Crystal record: Hf3Te2SH3Br3 (Cm)

This crystal was derived from HfSHBr (R3m) by replacing 66.7% of the S by Te in an ordered pattern.

Method
Our DFT code relaxed the cell in r2SCAN+D3(BJ), with our DFT code's soft PAW datasets, plane waves to 500 eV, Gaussian smearing of 0.02 eV. A copy was also relaxed with the hybrid HSE06+D3 (VASP).

Computing times, on virtual CPUs of a shared AMD EPYC server
Method | k-points | One run
r2SCAN+D3(BJ) (our DFT code) | 5×5×4 | 2.2 min on 1 CPU
HSE06+D3 (VASP) | 3×3×3 | not given
r2SCANh (our DFT code) | 3×3×2 | 70 s on 2 CPUs
One run is the wall time to compute the 12-atom cell from scratch, at fixed geometry with those k-points, plus any analysis of its bands, orbitals and charges, which differs between methods. Semilocal runs correct the energies, forces and stresses of HSE06+D3 (VASP) for a coarse k-mesh, and a single run's time leaves them out.

The HSE06+D3 k-mesh misses a band edge, which was reached by a step of 0.63 eV along the r2SCAN+D3(BJ) bands. Spin-orbit coupling is left out of the properties listed below, though the crystal holds Te. The formation energy's elemental references include the Br2 molecule and the S8 molecule. HSE06+D3 (VASP): In tests on layered crystals, this functional mostly had a layer's own lattice within 1%, but put the layers 2 to 3% too far apart. The HSE06+D3 k-mesh is coarse, which can put its gap about 0.05 eV off.

Structure
The crystal is monoclinic (Cm). Its primitive cell in POSCAR format:
Hf3Te2SH3Br3
1.0
0.0003 6.237 -0.0117
5.4019 3.1188 -0.0234
-1.7786 -1.0269 -7.1445
H Te S Br Hf
3 2 1 3 3
Direct
0.6667 0.005 0.0235
0.0026 0.3416 0.0246
0.3307 0.6775 0.0246
0.0002 0.5829 0.7419
0.3331 0.9164 0.7419
0.6667 0.2687 0.8005
0.6667 0.425 0.2868
0.9987 0.7584 0.2774
0.3347 0.0904 0.2774
0.9912 0.0135 0.014
0.3421 0.338 0.014
0.6667 0.6627 0.014

Stability
At 0 K, r2SCAN+D3(BJ) finds no imaginary vibration at the zone centre.

Properties
Property | Method and value
Band gap (eV) | r2SCAN+D3(BJ) gives 1.97, HSE06+D3 gives 2.48
Formation energy (eV/atom) | r2SCAN+D3(BJ) gives −1.234
Volume per atom (Å³) | r2SCAN+D3(BJ) gives 20.08, HSE06+D3 gives 20.04

In r2SCAN+D3(BJ) the gap is indirect; the valence edge is mainly Te p and Hf d; the conduction edge is mainly Hf d.